Relaxed structures: Hf2Ta2NbC5

In Hf2Ta2NbC5, one Ta atom in 6 (site 2 of 2) was replaced by Sc, Zr or Pb. All runs used one cell of 30 atoms, in which the atoms and the lattice relaxed.

Hf2Ta2NbC5 (Cm), relaxed in r2SCAN:
{"group": "Cm", "cell": {"a": 5.554, "b": 3.206, "c": 13.214, "beta": 98.05}, "sites": [["C", "2a", 0.0023, 0, 0.0069], ["C", "2a", 0.0999, 0.5, 0.7996], ["C", "2a", 0.1972, 0, 0.5915], ["C", "2a", 0.2992, 0.5, 0.3977], ["C", "2a", 0.4014, 0, 0.2043], ["Hf", "2a", 0.301, 0, 0.903], ["Hf", "2a", 0.3991, 0.5, 0.6972], ["Nb", "2a", 0.2018, 0.5, 0.1052], ["Ta", "2a", 0.0998, 0, 0.2996], ["Ta", "2a", 0.4984, 0, 0.4951]]}

Hf2Ta2NbC5 (started in Cm), relaxed in PBE (doubtful: it relaxed to a cell whose proportions differ from the given one's by over 8%):
{"group": "R3m", "cell": {"a": 3.213, "c": 39.35}, "sites": [["C", "3a", 0, 0, 0.0024], ["C", "3a", 0, 0, 0.1972], ["C", "3a", 0, 0, 0.4013], ["C", "3a", 0, 0, 0.5999], ["C", "3a", 0, 0, 0.7992], ["Hf", "3a", 0, 0, 0.3011], ["Hf", "3a", 0, 0, 0.8991], ["Nb", "3a", 0, 0, 0.7018], ["Ta", "3a", 0, 0, 0.0998], ["Ta", "3a", 0, 0, 0.4984]]}

Sc substituting for Ta (site 2 of 2) in Hf2Ta2NbC5 (Cm), 1 in 6, relaxed in r2SCAN:
30
Lattice="-4.8202 -2.7829 -0.0002 -0.0002 -5.5654 -0.0001 1.6071 0.9279 13.1036" pbc="T T T"
C -3.214 -5.566 0.091
C -0.001 -5.563 0.091
C -1.605 -2.784 0.091
Nb -3.232 -7.41 1.379
Nb -1.589 -4.628 1.381
Nb 0 -1.877 1.379
C -3.213 -3.711 2.672
C 0 -3.71 2.657
C -1.607 -0.927 2.672
Ta -3.238 -5.58 3.911
Ta 0.001 -5.536 3.911
Ta -1.581 -2.796 3.911
C -1.629 -4.651 5.187
C -3.19 -1.869 5.186
C 0 -1.829 5.186
Ta -3.213 -3.711 6.501
Sc 0 -3.71 6.497
Ta -1.607 -0.927 6.501
C -3.177 -5.544 7.77
C -1.643 -2.761 7.771
C 0 -0.042 7.771
Hf -3.221 -7.417 9.14
Hf -1.599 -4.633 9.14
Hf -0.001 -1.863 9.14
C -1.607 -6.492 10.486
C -3.213 -3.711 10.486
C 0.001 -3.71 10.491
Hf -3.211 -5.564 11.82
Hf -1.609 -2.782 11.837
Hf 0 -0.002 11.837

Sc substituting for Ta (site 2 of 2) in Hf2Ta2NbC5 (Cm), 1 in 6, relaxed in PBE (doubtful: it relaxed to a cell whose proportions differ from the given one's by over 8%):
30
Lattice="-4.8298 -2.7885 -0.0002 -0.0003 -5.5764 -0.0001 1.6103 0.9297 13.1347" pbc="T T T"
C -3.22 -5.577 0.096
C -0.001 -5.575 0.096
C -1.609 -2.79 0.096
Nb -3.233 -7.428 1.382
Nb -1.598 -4.64 1.383
Nb 0 -1.874 1.382
C -3.219 -3.718 2.674
C 0 -3.718 2.659
C -1.61 -0.929 2.674
Ta -3.241 -5.589 3.921
Ta 0 -5.552 3.92
Ta -1.589 -2.8 3.92
C -1.63 -4.659 5.199
C -3.199 -1.871 5.198
C 0 -1.835 5.198
Ta -3.219 -3.718 6.516
Sc 0 -3.717 6.509
Ta -1.61 -0.929 6.516
C -3.186 -5.557 7.787
C -1.644 -2.768 7.788
C 0 -0.039 7.788
Hf -3.228 -7.432 9.161
Hf -1.602 -4.642 9.161
Hf 0 -1.867 9.161
C -1.61 -6.505 10.512
C -3.22 -3.718 10.512
C 0.001 -3.717 10.517
Hf -3.218 -5.575 11.855
Hf -1.612 -2.787 11.865
Hf 0 -0.002 11.866

Zr substituting for Ta (site 2 of 2) in Hf2Ta2NbC5 (Cm), 1 in 6, relaxed in r2SCAN:
30
Lattice="-4.8264 -2.7865 0.0004 0.0003 -5.5735 0.0002 1.6081 0.9284 13.127" pbc="T T T"
C -3.218 -5.574 0.091
C 0 -5.573 0.091
C -1.608 -2.787 0.091
Nb -3.22 -7.429 1.377
Nb -1.604 -4.642 1.379
Nb 0.001 -1.861 1.377
C -3.218 -3.716 2.672
C 0 -3.716 2.658
C -1.609 -0.929 2.671
Ta -3.223 -5.577 3.907
Ta 0 -5.569 3.907
Ta -1.605 -2.789 3.907
C -1.638 -4.662 5.188
C -3.188 -1.875 5.188
C 0 -1.824 5.188
Ta -3.218 -3.716 6.513
Zr 0 -3.716 6.498
Ta -1.61 -0.929 6.513
C -3.183 -5.553 7.793
C -1.644 -2.767 7.793
C -0.001 -0.041 7.793
Hf -3.222 -7.429 9.171
Hf -1.604 -4.642 9.171
Hf 0 -1.863 9.171
C -3.218 -3.716 10.51
C 0 -3.716 10.517
C -1.609 -0.929 10.51
Hf -3.217 -5.573 11.856
Hf -1.611 -2.786 11.859
Hf -0.001 -0.002 11.859

Zr substituting for Ta (site 2 of 2) in Hf2Ta2NbC5 (Cm), 1 in 6, relaxed in PBE (doubtful: it relaxed to a cell whose proportions differ from the given one's by over 8%):
30
Lattice="-4.8361 -2.7921 0.0005 0.0002 -5.5845 0.0002 1.6111 0.9301 13.1569" pbc="T T T"
C -3.224 -5.584 0.096
C 0 -5.584 0.096
C -1.612 -2.793 0.096
Nb -3.226 -7.444 1.381
Nb -1.609 -4.652 1.382
Nb 0 -1.864 1.38
C -3.224 -3.723 2.673
C 0 -3.723 2.66
C -1.612 -0.931 2.673
Ta -3.23 -5.588 3.917
Ta 0 -5.58 3.917
Ta -1.608 -2.795 3.917
C -1.64 -4.67 5.2
C -3.196 -1.878 5.2
C 0 -1.83 5.2
Ta -3.225 -3.723 6.526
Zr -0.001 -3.723 6.512
Ta -1.613 -0.931 6.526
C -3.191 -5.566 7.81
C -1.646 -2.773 7.81
C -0.001 -0.039 7.81
Hf -3.229 -7.444 9.191
Hf -1.608 -4.651 9.191
Hf 0 -1.867 9.191
C -3.225 -3.723 10.535
C -0.001 -3.723 10.542
C -1.613 -0.931 10.535
Hf -3.224 -5.584 11.886
Hf -1.614 -2.792 11.889
Hf -0.001 -0.002 11.888

Pb substituting for Ta (site 2 of 2) in Hf2Ta2NbC5 (Cm), 1 in 6, relaxed in r2SCAN:
30
Lattice="-4.8621 -2.8071 -0.0003 0.0002 -5.6146 -0.0002 1.6213 0.9361 13.1593" pbc="T T T"
C -3.241 -5.614 0.084
C -0.001 -5.613 0.084
C -1.62 -2.809 0.084
Nb -1.624 -4.681 1.375
Nb -3.237 -1.874 1.375
Nb 0 -1.867 1.375
C -3.241 -3.743 2.657
C 0.001 -3.743 2.654
C -1.62 -0.935 2.657
Ta -3.257 -5.624 3.854
Ta 0.002 -5.595 3.854
Ta -1.603 -2.816 3.854
C -1.669 -4.707 5.158
C -3.193 -1.9 5.156
C 0 -1.815 5.156
Ta -3.243 -3.743 6.511
Ta -1.622 -0.938 6.511
Pb 0 -3.743 6.625
C -3.12 -5.545 7.837
C -1.742 -2.736 7.837
C 0.001 -0.14 7.837
Hf -3.243 -7.485 9.24
Hf -1.617 -4.677 9.24
Hf 0 -1.873 9.24
C -3.241 -3.742 10.548
C 0.001 -3.743 10.538
C -1.62 -0.936 10.548
Hf -3.237 -5.612 11.917
Hf -1.624 -2.805 11.917
Hf 0 -0.004 11.918

Pb substituting for Ta (site 2 of 2) in Hf2Ta2NbC5 (Cm), 1 in 6, relaxed in PBE (doubtful: it relaxed to a cell whose proportions differ from the given one's by over 8%):
30
Lattice="-4.8732 -2.8135 -0.0003 0.0001 -5.6272 -0.0001 1.625 0.9382 13.1997" pbc="T T T"
C -3.248 -5.627 0.09
C -0.001 -5.626 0.09
C -1.624 -2.815 0.09
Nb -1.63 -4.692 1.378
Nb -3.243 -1.879 1.378
Nb 0 -1.869 1.378
C -3.248 -3.751 2.658
C 0 -3.751 2.653
C -1.624 -0.937 2.658
Ta -3.264 -5.636 3.865
Ta 0.002 -5.608 3.865
Ta -1.607 -2.822 3.865
C -1.674 -4.718 5.166
C -3.2 -1.904 5.165
C 0 -1.819 5.165
Ta -3.251 -3.751 6.53
Ta -1.625 -0.94 6.53
Pb 0 -3.752 6.644
C -3.127 -5.557 7.865
C -1.746 -2.743 7.865
C 0.001 -0.141 7.865
Hf -3.252 -7.501 9.27
Hf -1.62 -4.687 9.27
Hf 0 -1.879 9.271
C -3.248 -3.751 10.585
C 0 -3.751 10.577
C -1.624 -0.938 10.585
Hf -3.245 -5.625 11.957
Hf -1.628 -2.811 11.955
Hf 0 -0.004 11.955
